Relaxed structures: Ca2CrNbO6

One point defect at a time was put into Ca2CrNbO6: Nb-on-Ca antisite; Cr vacancy; Nb vacancy. The perfect cell has 40 atoms. Its lattice was held, and the atoms relaxed.

Ca2CrNbO6 (P21/c), spin-polarized, not the ground state, relaxed in r2SCAN+rVV10:
{"group": "P2_1/c", "cell": {"a": 5.386, "b": 5.498, "c": 9.358, "beta": 124.92}, "sites": [["Ca", "4e", 0.2383, 0.0461, 0.7486], ["Cr", "2a", 0, 0, 0], ["Nb", "2d", 0.5, 0, 0.5], ["O", "4e", 0.1626, 0.2072, 0.4574], ["O", "4e", 0.2495, 0.7075, 0.4554], ["O", "4e", 0.3331, 0.0227, 0.2495]]}

A neutral Nb-on-Ca antisite in Ca2CrNbO6 (P21/c), 40-atom cell, spin-polarized, not the ground state, relaxed in HSE06:
40
Lattice="5.3958 5.5025 0.0027 -5.3958 5.5025 -0.0027 -5.3773 0 7.6831" pbc="T T T"
Cr -5.353 5.456 0.007
Nb -2.721 8.231 0.027
Nb -2.622 2.754 0.11
O 3.764 4.355 0.319
O -1.111 7.176 0.338
O -0.967 1.579 0.387
O -1.599 4.505 0.407
Nb -0.369 3.225 1.55
O 0.46 5.25 1.905
O -4.927 5.319 1.93
Ca 2.751 5.711 1.909
O -3.205 8.157 1.933
Ca -0.078 8.528 1.939
O -3.277 2.527 1.956
Ca -2.676 5.82 1.997
O -1.048 1.669 3.284
O -1.485 4.249 3.315
O -1.101 7.04 3.503
O -1.547 9.875 3.549
Cr -2.694 2.741 3.804
Nb -5.38 5.559 3.813
Nb 0.066 5.433 3.853
Cr -2.668 8.254 3.884
O -3.799 1.118 4.163
O -4.245 3.947 4.186
O -3.787 6.653 4.169
O -4.192 9.438 4.292
Ca -5.292 2.455 5.703
O -0.439 5.57 5.739
O -5.838 5.732 5.733
O -2.297 2.923 5.777
Ca -8.113 5.194 5.792
Ca -2.736 5.305 5.777
Ca -5.3 8.064 5.844
O -2.155 8.356 5.816
O -9.144 6.618 7.339
O -3.738 6.574 7.384
O -4.25 9.374 7.384
O -4.478 3.778 7.49
Cr -5.37 5.585 7.663

A neutral Nb-on-Ca antisite in Ca2CrNbO6 (P21/c), 40-atom cell, spin-polarized, not the ground state, relaxed in PBEsol:
40
Lattice="5.3677 5.485 0.0064 -5.3677 5.485 -0.0064 -5.3439 0 7.6436" pbc="T T T"
Nb 2.645 2.729 0.024
Cr -5.329 5.446 0
Nb -2.616 2.726 0.075
O 3.749 4.344 0.349
O -0.924 1.606 0.412
O -1.116 7.131 0.375
O -1.556 4.435 0.452
Nb -0.33 3.219 1.641
O -3.235 2.518 1.946
O 0.481 5.222 1.879
O -4.9 5.299 1.902
Ca 2.751 5.717 1.916
O -3.411 8.136 1.923
Ca -0.06 8.509 1.921
Ca -2.674 5.831 1.966
O -0.951 1.761 3.238
O -1.484 4.227 3.234
O -1.119 7.036 3.454
O -1.569 9.851 3.522
Cr -2.652 2.734 3.776
Nb 0.07 5.44 3.83
Nb -5.332 5.513 3.802
Cr -2.681 8.231 3.853
O -3.738 1.135 4.142
O -4.205 3.92 4.157
O -3.741 6.633 4.167
O -4.17 9.395 4.285
Ca -5.242 2.423 5.676
O -2.268 2.919 5.728
Ca -8.076 5.171 5.734
Ca -2.712 5.274 5.742
O -0.44 5.569 5.743
O -5.816 5.704 5.727
Ca -5.284 8.019 5.796
O -2.128 8.319 5.765
O -3.709 6.55 7.349
O -9.092 6.57 7.286
O -4.22 9.326 7.343
O -4.474 3.763 7.449
Cr -5.345 5.559 7.642

A neutral Nb-on-Ca antisite in Ca2CrNbO6 (P21/c), 40-atom cell, spin-polarized, not the ground state, relaxed in r2SCAN:
40
Lattice="5.4001 5.5128 0.0045 -5.4001 5.5128 -0.0045 -5.3789 0 7.689" pbc="T T T"
Cr -5.358 5.468 0.004
Nb -2.729 8.25 0.021
Nb -2.627 2.754 0.104
O 3.771 4.365 0.337
O -0.954 1.592 0.384
O -1.596 4.503 0.418
O -1.115 7.183 0.365
Nb -0.339 3.238 1.582
O -4.92 5.329 1.924
O 0.473 5.254 1.899
Ca 2.759 5.732 1.917
O -3.294 8.175 1.937
Ca -0.076 8.554 1.943
O -3.283 2.523 1.96
Ca -2.677 5.846 1.991
O -1.017 1.704 3.268
O -1.5 4.263 3.301
O -1.103 7.065 3.492
O -1.562 9.9 3.54
Cr -2.692 2.746 3.806
Nb -5.381 5.568 3.817
Nb 0.066 5.443 3.854
Cr -2.677 8.271 3.884
O -3.781 1.119 4.175
O -4.249 3.942 4.193
O -3.774 6.66 4.185
O -4.195 9.446 4.312
Ca -5.292 2.441 5.71
O -5.854 5.748 5.743
O -2.279 2.927 5.775
Ca -8.121 5.197 5.791
Ca -2.739 5.3 5.782
O -0.448 5.582 5.756
Ca -5.301 8.071 5.846
O -2.147 8.372 5.814
O -9.15 6.621 7.332
O -3.736 6.587 7.386
O -4.25 9.385 7.389
O -4.475 3.795 7.473
Cr -5.376 5.595 7.67

A neutral Nb-on-Ca antisite in Ca2CrNbO6 (P21/c), 40-atom cell, spin-polarized, not the ground state, relaxed in r2SCAN+rVV10:
40
Lattice="5.3863 5.498 0.0049 -5.3863 5.498 -0.0049 -5.3645 0 7.6683" pbc="T T T"
Cr -5.345 5.452 0.003
Nb -2.723 8.229 0.02
Nb -2.619 2.745 0.102
O 3.762 4.355 0.339
O -0.95 1.586 0.382
O -1.593 4.491 0.417
O -1.112 7.163 0.369
Nb -0.335 3.228 1.587
O 0.475 5.241 1.893
O -4.905 5.315 1.917
Ca 2.752 5.719 1.912
O -3.298 8.154 1.934
Ca -0.076 8.532 1.937
O -3.277 2.515 1.957
Ca -2.67 5.832 1.982
O -1.006 1.71 3.253
O -1.502 4.257 3.29
O -1.098 7.051 3.48
O -1.563 9.877 3.528
Cr -2.684 2.738 3.797
Nb 0.066 5.429 3.843
Nb -5.366 5.552 3.807
Cr -2.671 8.25 3.873
O -3.764 1.113 4.168
O -4.24 3.928 4.185
O -3.76 6.64 4.177
O -4.187 9.417 4.303
Ca -5.278 2.432 5.696
O -0.45 5.566 5.744
O -5.844 5.734 5.728
O -2.267 2.918 5.757
Ca -8.101 5.182 5.775
Ca -2.731 5.283 5.765
Ca -5.288 8.048 5.829
O -2.138 8.349 5.796
O -9.126 6.6 7.311
O -4.462 3.786 7.449
O -3.725 6.568 7.364
O -4.24 9.357 7.369
Cr -5.362 5.579 7.649

A neutral Cr vacancy in Ca2CrNbO6 (P21/c), 40-atom cell, spin-polarized, not the ground state, relaxed in HSE06:
{"group": "P-1", "cell": {"a": 7.707, "b": 7.707, "c": 9.378, "alpha": 113.65, "beta": 113.65, "gamma": 91.12}, "sites": [["Ca", "2i", 0.1504, 0.6146, 0.2646], ["Ca", "2i", 0.1892, 0.1036, 0.2844], ["Ca", "2i", 0.3574, 0.3833, 0.7518], ["Ca", "2i", 0.3605, 0.9124, 0.7413], ["Cr", "1g", 0, 0.5, 0.5], ["Cr", "2i", 0.2487, 0.2545, 0.0038], ["Nb", "1b", 0, 0, 0.5], ["Nb", "1h", 0.5, 0.5, 0.5], ["Nb", "2i", 0.2403, 0.7498, 0.9924], ["O", "2i", 0.0306, 0.2462, 0.0626], ["O", "2i", 0.0332, 0.7318, 0.4678], ["O", "2i", 0.0917, 0.0834, 0.7604], ["O", "2i", 0.1692, 0.6403, 0.733], ["O", "2i", 0.1891, 0.4625, 0.9469], ["O", "2i", 0.2242, 0.432, 0.461], ["O", "2i", 0.2594, 0.0715, 0.547], ["O", "2i", 0.3038, 0.0254, 0.0373], ["O", "2i", 0.3104, 0.8202, 0.2205], ["O", "2i", 0.3948, 0.4253, 0.24], ["O", "2i", 0.4754, 0.7564, 0.5494], ["O", "2i", 0.4806, 0.2676, 0.9677]]}

A neutral Cr vacancy in Ca2CrNbO6 (P21/c), 40-atom cell, spin-polarized, not the ground state, relaxed in PBEsol:
{"group": "P-1", "cell": {"a": 7.674, "b": 7.674, "c": 9.326, "alpha": 113.58, "beta": 113.58, "gamma": 91.24}, "sites": [["Ca", "2i", 0.1547, 0.6134, 0.2657], ["Ca", "2i", 0.1929, 0.1018, 0.2842], ["Ca", "2i", 0.3564, 0.384, 0.749], ["Ca", "2i", 0.3602, 0.9129, 0.7415], ["Cr", "1g", 0, 0.5, 0.5], ["Cr", "2i", 0.247, 0.2505, 0.002], ["Nb", "1b", 0, 0, 0.5], ["Nb", "1h", 0.5, 0.5, 0.5], ["Nb", "2i", 0.2425, 0.7469, 0.9937], ["O", "2i", 0.0323, 0.242, 0.0572], ["O", "2i", 0.0324, 0.7271, 0.4661], ["O", "2i", 0.0888, 0.0803, 0.7571], ["O", "2i", 0.1692, 0.642, 0.7328], ["O", "2i", 0.1872, 0.4647, 0.9443], ["O", "2i", 0.2231, 0.4284, 0.4594], ["O", "2i", 0.2631, 0.0729, 0.5488], ["O", "2i", 0.3055, 0.024, 0.0377], ["O", "2i", 0.3141, 0.8224, 0.226], ["O", "2i", 0.3959, 0.4296, 0.2423], ["O", "2i", 0.4727, 0.7597, 0.55], ["O", "2i", 0.4767, 0.2675, 0.9664]]}

A neutral Cr vacancy in Ca2CrNbO6 (P21/c), 40-atom cell, spin-polarized, not the ground state, relaxed in r2SCAN:
{"group": "P-1", "cell": {"a": 7.717, "b": 7.717, "c": 9.384, "alpha": 113.62, "beta": 113.62, "gamma": 91.18}, "sites": [["Ca", "2i", 0.1517, 0.613, 0.2642], ["Ca", "2i", 0.1892, 0.1027, 0.2826], ["Ca", "2i", 0.3557, 0.3838, 0.7509], ["Ca", "2i", 0.3608, 0.9145, 0.7417], ["Cr", "1g", 0, 0.5, 0.5], ["Cr", "2i", 0.2485, 0.2524, 0.0036], ["Nb", "1b", 0, 0, 0.5], ["Nb", "1h", 0.5, 0.5, 0.5], ["Nb", "2i", 0.2411, 0.7482, 0.993], ["O", "2i", 0.0306, 0.2429, 0.0632], ["O", "2i", 0.0322, 0.7303, 0.4654], ["O", "2i", 0.0915, 0.0815, 0.7603], ["O", "2i", 0.1705, 0.6425, 0.733], ["O", "2i", 0.1861, 0.4632, 0.9464], ["O", "2i", 0.2228, 0.4304, 0.4595], ["O", "2i", 0.261, 0.0723, 0.5474], ["O", "2i", 0.3074, 0.0269, 0.0397], ["O", "2i", 0.3113, 0.8213, 0.2232], ["O", "2i", 0.3961, 0.4265, 0.2409], ["O", "2i", 0.475, 0.7581, 0.5502], ["O", "2i", 0.4804, 0.2692, 0.9666]]}

A neutral Cr vacancy in Ca2CrNbO6 (P21/c), 40-atom cell, spin-polarized, not the ground state, relaxed in r2SCAN+rVV10:
{"group": "P-1", "cell": {"a": 7.697, "b": 7.697, "c": 9.358, "alpha": 113.62, "beta": 113.62, "gamma": 91.18}, "sites": [["Ca", "2i", 0.1518, 0.6125, 0.2638], ["Ca", "2i", 0.1896, 0.1023, 0.2822], ["Ca", "2i", 0.3564, 0.3836, 0.7505], ["Ca", "2i", 0.3606, 0.9141, 0.7413], ["Cr", "1g", 0, 0.5, 0.5], ["Cr", "2i", 0.2477, 0.2545, 0.0028], ["Nb", "1b", 0, 0, 0.5], ["Nb", "1h", 0.5, 0.5, 0.5], ["Nb", "2i", 0.2421, 0.7509, 0.9931], ["O", "2i", 0.0303, 0.2419, 0.0629], ["O", "2i", 0.0314, 0.7296, 0.4645], ["O", "2i", 0.0916, 0.0801, 0.7602], ["O", "2i", 0.1719, 0.6426, 0.7334], ["O", "2i", 0.1848, 0.4618, 0.9463], ["O", "2i", 0.2223, 0.4299, 0.4589], ["O", "2i", 0.2616, 0.0716, 0.5469], ["O", "2i", 0.3086, 0.0263, 0.0399], ["O", "2i", 0.313, 0.8201, 0.2236], ["O", "2i", 0.3963, 0.4252, 0.2408], ["O", "2i", 0.4742, 0.7583, 0.5487], ["O", "2i", 0.4797, 0.2707, 0.9665]]}

A neutral Nb vacancy in Ca2CrNbO6 (P21/c), 40-atom cell, spin-polarized, not the ground state, relaxed in HSE06:
{"group": "P-1", "cell": {"a": 7.707, "b": 7.707, "c": 9.378, "alpha": 113.65, "beta": 113.65, "gamma": 91.12}, "sites": [["Ca", "2i", 0.1013, 0.1331, 0.7467], ["Ca", "2i", 0.1193, 0.678, 0.7625], ["Ca", "2i", 0.3915, 0.855, 0.2416], ["Ca", "2i", 0.4015, 0.3155, 0.2138], ["Cr", "1a", 0, 0, 0], ["Cr", "1e", 0.5, 0.5, 0], ["Cr", "2i", 0.2435, 0.7549, 0.5008], ["Nb", "1c", 0, 0.5, 0], ["Nb", "2i", 0.2659, 0.2601, 0.5057], ["O", "2i", 0.0183, 0.8042, 0.5309], ["O", "2i", 0.0663, 0.7685, 0.0359], ["O", "2i", 0.0721, 0.595, 0.2475], ["O", "2i", 0.163, 0.1758, 0.2546], ["O", "2i", 0.202, 0.022, 0.9556], ["O", "2i", 0.2328, 0.5222, 0.5471], ["O", "2i", 0.2623, 0.9796, 0.452], ["O", "2i", 0.2706, 0.4717, 0.0394], ["O", "2i", 0.3514, 0.3181, 0.7538], ["O", "2i", 0.4046, 0.8892, 0.7142], ["O", "2i", 0.4315, 0.6867, 0.9562], ["O", "2i", 0.4678, 0.684, 0.4439]]}

A neutral Nb vacancy in Ca2CrNbO6 (P21/c), 40-atom cell, spin-polarized, not the ground state, relaxed in PBEsol:
{"group": "P-1", "cell": {"a": 7.674, "b": 7.674, "c": 9.326, "alpha": 113.58, "beta": 113.58, "gamma": 91.24}, "sites": [["Ca", "2i", 0.103, 0.1374, 0.7472], ["Ca", "2i", 0.1223, 0.6773, 0.7605], ["Ca", "2i", 0.3962, 0.8564, 0.2356], ["Ca", "2i", 0.4113, 0.3221, 0.2216], ["Cr", "1a", 0, 0, 0], ["Cr", "1e", 0.5, 0.5, 0], ["Cr", "2i", 0.2473, 0.7516, 0.4981], ["Nb", "1c", 0, 0.5, 0], ["Nb", "2i", 0.2601, 0.2546, 0.502], ["O", "2i", 0.0152, 0.8091, 0.5333], ["O", "2i", 0.067, 0.5948, 0.2493], ["O", "2i", 0.0683, 0.7717, 0.0381], ["O", "2i", 0.161, 0.1738, 0.2483], ["O", "2i", 0.2007, 0.024, 0.9579], ["O", "2i", 0.229, 0.5212, 0.5413], ["O", "2i", 0.2655, 0.9745, 0.4485], ["O", "2i", 0.2714, 0.4707, 0.0417], ["O", "2i", 0.3519, 0.32, 0.7524], ["O", "2i", 0.3955, 0.8917, 0.7201], ["O", "2i", 0.4284, 0.695, 0.9564], ["O", "2i", 0.4676, 0.6833, 0.4495]]}

A neutral Nb vacancy in Ca2CrNbO6 (P21/c), 40-atom cell, spin-polarized, not the ground state, relaxed in r2SCAN:
{"group": "P-1", "cell": {"a": 7.717, "b": 7.717, "c": 9.384, "alpha": 113.62, "beta": 113.62, "gamma": 91.18}, "sites": [["Ca", "2i", 0.1023, 0.1349, 0.7472], ["Ca", "2i", 0.1213, 0.6799, 0.762], ["Ca", "2i", 0.3946, 0.8564, 0.2405], ["Ca", "2i", 0.4064, 0.3181, 0.218], ["Cr", "1a", 0, 0, 0], ["Cr", "1e", 0.5, 0.5, 0], ["Cr", "2i", 0.2466, 0.7525, 0.4991], ["Nb", "1c", 0, 0.5, 0], ["Nb", "2i", 0.2622, 0.2576, 0.5039], ["O", "2i", 0.0159, 0.8066, 0.5313], ["O", "2i", 0.0677, 0.594, 0.2481], ["O", "2i", 0.0684, 0.7704, 0.0378], ["O", "2i", 0.1629, 0.1764, 0.2527], ["O", "2i", 0.203, 0.0239, 0.9566], ["O", "2i", 0.2323, 0.5224, 0.5467], ["O", "2i", 0.2657, 0.9782, 0.4509], ["O", "2i", 0.2714, 0.4709, 0.0412], ["O", "2i", 0.3521, 0.3189, 0.7538], ["O", "2i", 0.3993, 0.8913, 0.7181], ["O", "2i", 0.4301, 0.6899, 0.9567], ["O", "2i", 0.4656, 0.6821, 0.4451]]}

A neutral Nb vacancy in Ca2CrNbO6 (P21/c), 40-atom cell, spin-polarized, not the ground state, relaxed in r2SCAN+rVV10:
{"group": "P-1", "cell": {"a": 7.697, "b": 7.697, "c": 9.358, "alpha": 113.62, "beta": 113.62, "gamma": 91.18}, "sites": [["Ca", "2i", 0.103, 0.1351, 0.7478], ["Ca", "2i", 0.1215, 0.6794, 0.7619], ["Ca", "2i", 0.3948, 0.8567, 0.2395], ["Ca", "2i", 0.4074, 0.319, 0.2189], ["Cr", "1a", 0, 0, 0], ["Cr", "1e", 0.5, 0.5, 0], ["Cr", "2i", 0.2455, 0.7526, 0.4993], ["Nb", "1c", 0, 0.5, 0], ["Nb", "2i", 0.2628, 0.2574, 0.5037], ["O", "2i", 0.016, 0.8077, 0.5312], ["O", "2i", 0.0673, 0.5936, 0.2484], ["O", "2i", 0.0681, 0.771, 0.0385], ["O", "2i", 0.1624, 0.1763, 0.2521], ["O", "2i", 0.204, 0.0236, 0.9572], ["O", "2i", 0.2306, 0.5224, 0.5462], ["O", "2i", 0.2667, 0.9781, 0.4507], ["O", "2i", 0.2717, 0.4714, 0.0417], ["O", "2i", 0.3518, 0.3195, 0.7538], ["O", "2i", 0.3985, 0.8917, 0.7191], ["O", "2i", 0.4305, 0.6916, 0.9574], ["O", "2i", 0.4655, 0.6806, 0.4455]]}
